Relaxed structures: Sr2GeO4

In Sr2GeO4, one Ge atom in 4 was replaced by B, Si or In. All runs used one cell of 28 atoms, in which the atoms and the lattice relaxed.

B substituting for Ge in Sr2GeO4 (P21/c), 1 in 4, spin-polarized, relaxed in HSE06:
28
Lattice="5.7553 -0.0221 -0.0519 -0.0272 7.1948 -0.0311 0.7092 -0.0458 9.7954" pbc="T T T"
Sr 1.368 0.959 0.67
O 3.833 1.166 0.725
O 1.45 3.798 0.729
B 1.522 5.3 0.725
O 0.325 5.889 1.348
O 2.767 5.342 1.574
Sr 4.62 3.56 1.922
Sr 4.4 7.126 2.845
O 0.347 1.824 2.932
O 3.107 2.39 3.519
Sr 1.775 4.726 3.872
Ge 1.657 1.551 4.065
O 5.046 4.833 4.087
O 1.945 7.049 4.18
O 4.563 0.137 5.422
O 1.305 2.301 5.621
Sr 4.558 2.496 5.582
Ge 4.734 5.633 5.642
O 3.246 4.863 6.173
O 6.008 5.295 6.781
Sr 2 7.155 6.812
O 3.524 1.785 7.909
Sr 1.854 3.687 7.852
O 6.301 0.983 8.428
Ge 4.906 1.883 8.968
O 5.428 3.522 9.214
O 2.473 5.832 9.19
Sr 5.03 5.887 9.157

B substituting for Ge in Sr2GeO4 (P21/c), 1 in 4, spin-polarized, relaxed in PBEsol:
28
Lattice="5.7141 -0.0297 -0.0421 -0.0367 7.1415 -0.034 0.7205 -0.0505 9.7461" pbc="T T T"
Sr 1.356 0.983 0.673
O 3.818 1.144 0.742
O 1.375 3.751 0.707
B 1.485 5.242 0.716
O 0.289 5.862 1.341
O 2.737 5.3 1.575
Sr 4.615 3.541 1.904
Sr 4.361 7.063 2.838
O 0.337 1.811 2.923
O 3.118 2.351 3.488
Sr 1.775 4.642 3.882
Ge 1.658 1.517 4.054
O 5.01 4.774 4.054
O 1.931 6.95 4.17
O 4.54 0.152 5.408
O 1.322 2.296 5.612
Sr 4.538 2.49 5.554
Ge 4.707 5.585 5.619
O 3.209 4.802 6.143
O 5.986 5.233 6.763
Sr 2.008 7.084 6.778
Sr 1.847 3.641 7.834
O 3.493 1.749 7.864
O 6.298 0.984 8.38
Ge 4.882 1.867 8.923
O 2.459 5.794 9.13
Sr 5.001 5.869 9.109
O 5.378 3.525 9.165

B substituting for Ge in Sr2GeO4 (P21/c), 1 in 4, spin-polarized, relaxed in r2SCAN:
28
Lattice="5.7383 -0.0316 -0.0571 -0.0391 7.1782 -0.035 0.6983 -0.0523 9.7913" pbc="T T T"
Sr 1.367 0.984 0.681
O 3.852 1.155 0.724
O 1.422 3.779 0.727
B 1.492 5.284 0.717
O 0.299 5.877 1.352
O 2.749 5.345 1.564
Sr 4.606 3.556 1.903
Sr 4.37 7.102 2.841
O 0.334 1.841 2.955
O 3.107 2.35 3.494
Sr 1.754 4.674 3.871
Ge 1.655 1.53 4.069
O 4.993 4.808 4.068
O 1.909 7.003 4.17
O 4.545 0.133 5.437
O 1.33 2.295 5.626
Sr 4.546 2.495 5.578
Ge 4.702 5.606 5.631
O 3.213 4.834 6.169
O 5.983 5.24 6.755
Sr 1.988 7.116 6.802
O 3.496 1.746 7.911
Sr 1.834 3.649 7.856
O 6.294 0.998 8.4
Ge 4.886 1.873 8.955
Sr 5 5.887 9.129
O 5.379 3.524 9.193
O 2.422 5.816 9.174

Si substituting for Ge in Sr2GeO4 (P21/c), 1 in 4, relaxed in HSE06:
28
Lattice="5.8207 0.0034 -0.0131 0.0041 7.188 -0.0013 0.7842 -0.0013 9.8713" pbc="T T T"
O 1.36 3.576 0.628
Sr 1.406 1.14 0.71
O 3.903 1.217 0.726
Si 1.617 5.166 0.8
O 0.255 5.899 1.376
O 2.905 5.433 1.784
Sr 4.703 3.585 1.952
Sr 4.44 7.152 2.931
O 0.355 1.804 3.005
O 3.148 2.386 3.56
Ge 1.688 1.561 4.118
Sr 1.897 4.714 4.166
O 5.21 4.829 4.196
O 2.007 7.061 4.33
O 4.601 0.143 5.495
Sr 4.667 2.499 5.621
O 1.358 2.367 5.657
Ge 4.893 5.644 5.741
O 3.418 4.838 6.281
Sr 2.161 0.011 6.916
O 6.217 5.392 6.856
Sr 1.912 3.642 7.92
O 3.659 1.778 7.966
O 6.477 1.184 8.522
Ge 5.013 2.011 9.048
O 2.684 5.89 9.214
Sr 5.214 6.047 9.217
O 5.358 3.69 9.263

Si substituting for Ge in Sr2GeO4 (P21/c), 1 in 4, relaxed in PBEsol:
28
Lattice="5.7804 0.0035 -0.0049 0.0043 7.1547 -0.0008 0.7926 -0.0006 9.8054" pbc="T T T"
O 1.345 3.541 0.635
Sr 1.396 1.122 0.713
O 3.884 1.208 0.751
Si 1.604 5.143 0.794
O 0.236 5.884 1.371
O 2.903 5.419 1.775
Sr 4.677 3.575 1.937
Sr 4.409 7.12 2.925
O 0.338 1.805 2.985
O 3.151 2.381 3.534
Ge 1.683 1.549 4.096
Sr 1.893 4.671 4.141
O 5.176 4.8 4.149
O 2.003 7.003 4.298
O 4.571 0.164 5.474
O 1.364 2.364 5.647
Sr 4.642 2.505 5.59
Ge 4.868 5.619 5.708
O 3.384 4.802 6.245
O 6.203 5.357 6.822
Sr 2.166 0.003 6.867
O 3.626 1.76 7.915
Sr 1.904 3.616 7.874
O 0.686 1.171 8.475
Ge 4.992 2.009 8.994
O 2.674 5.869 9.131
O 5.334 3.701 9.197
Sr 5.192 6.042 9.161

Si substituting for Ge in Sr2GeO4 (P21/c), 1 in 4, relaxed in r2SCAN:
28
Lattice="5.802 0.0034 -0.0179 0.0042 7.1877 -0.0018 0.7736 -0.002 9.8572" pbc="T T T"
O 1.355 3.575 0.646
Sr 1.405 1.134 0.721
O 3.919 1.226 0.737
Si 1.605 5.171 0.795
O 0.246 5.903 1.381
O 2.904 5.457 1.76
Sr 4.682 3.592 1.936
Sr 4.426 7.155 2.931
O 0.339 1.83 3.023
O 3.144 2.379 3.542
Ge 1.686 1.558 4.114
Sr 1.883 4.696 4.15
O 5.163 4.832 4.17
O 1.991 7.049 4.302
O 4.582 0.148 5.507
Sr 4.654 2.51 5.619
O 1.379 2.361 5.665
Ge 4.869 5.641 5.727
O 3.395 4.832 6.277
O 6.206 5.365 6.82
Sr 2.152 0 6.899
Sr 1.899 3.629 7.912
O 3.628 1.751 7.972
O 6.458 1.188 8.495
Ge 4.995 2.013 9.033
O 5.324 3.702 9.222
O 2.642 5.887 9.186
Sr 5.186 6.064 9.186

In substituting for Ge in Sr2GeO4 (P21/c), 1 in 4, spin-polarized, relaxed in HSE06:
28
Lattice="5.9042 -0.0751 0.0124 -0.0917 7.3417 -0.1074 0.8385 -0.1581 10.0607" pbc="T T T"
O 0.777 3.419 0.385
Sr 1.285 1.1 0.649
O 3.779 1.396 0.702
In 1.518 5.311 0.822
O 5.772 6.351 1.167
Sr 4.667 3.467 2.116
O 2.968 5.191 2.184
Sr 4.379 7.166 2.951
O 0.409 1.787 3.111
O 3.24 2.208 3.704
Ge 1.724 1.466 4.233
O 5.37 4.784 4.209
Sr 1.945 4.693 4.356
O 1.908 7.119 4.408
O 4.692 -0.079 5.669
Sr 4.797 2.348 5.703
Ge 5.009 5.583 5.746
O 1.395 2.319 5.763
O 3.575 4.708 6.299
O 6.359 5.325 6.85
Sr 2.308 -0.079 7.067
Sr 1.994 3.645 7.873
O 3.783 1.864 8.053
O 6.493 0.934 8.668
O 2.847 5.978 9.068
Ge 5.108 1.874 9.2
Sr 5.298 5.998 9.162
O 5.619 3.567 9.418

In substituting for Ge in Sr2GeO4 (P21/c), 1 in 4, spin-polarized, relaxed in PBEsol:
28
Lattice="5.8759 -0.0775 0.024 -0.0951 7.2881 -0.1015 0.8546 -0.1501 9.9847" pbc="T T T"
O 0.766 3.373 0.374
Sr 1.288 1.082 0.648
O 3.781 1.342 0.733
In 1.515 5.251 0.827
O 5.731 6.294 1.182
Sr 4.668 3.453 2.095
O 2.981 5.161 2.185
Sr 4.339 7.137 2.936
O 0.393 1.786 3.082
O 3.241 2.207 3.671
Ge 1.719 1.451 4.204
O 5.349 4.723 4.182
Sr 1.945 4.633 4.331
O 1.911 7.041 4.376
O 4.687 -0.039 5.621
O 1.402 2.314 5.745
Sr 4.785 2.367 5.661
Ge 4.995 5.559 5.715
O 3.544 4.692 6.275
O 6.348 5.285 6.829
Sr 2.322 -0.082 7.009
Sr 1.985 3.615 7.836
O 3.762 1.845 7.996
O 6.507 0.928 8.598
O 2.844 5.964 8.998
Ge 5.101 1.849 9.142
Sr 5.284 5.975 9.114
O 5.577 3.564 9.359

In substituting for Ge in Sr2GeO4 (P21/c), 1 in 4, spin-polarized, relaxed in r2SCAN:
28
Lattice="5.8995 -0.0763 0.0163 -0.0934 7.3249 -0.097 0.8447 -0.1439 10.0414" pbc="T T T"
O 0.785 3.395 0.386
Sr 1.297 1.08 0.646
O 3.81 1.358 0.719
In 1.518 5.285 0.831
O 5.752 6.312 1.185
Sr 4.684 3.478 2.105
O 2.978 5.19 2.189
Sr 4.363 7.171 2.955
O 0.404 1.807 3.114
O 3.243 2.219 3.69
Ge 1.73 1.467 4.222
O 5.349 4.773 4.211
Sr 1.945 4.667 4.357
O 1.915 7.099 4.387
O 4.701 -0.053 5.67
Sr 4.801 2.374 5.7
Ge 5.004 5.586 5.749
O 1.418 2.314 5.763
O 3.565 4.722 6.316
O 6.361 5.307 6.842
Sr 2.315 -0.072 7.042
Sr 1.98 3.632 7.878
O 3.769 1.853 8.06
O 6.507 0.962 8.635
O 2.829 6.001 9.06
Ge 5.11 1.873 9.192
Sr 5.29 6.011 9.152
O 5.586 3.58 9.407
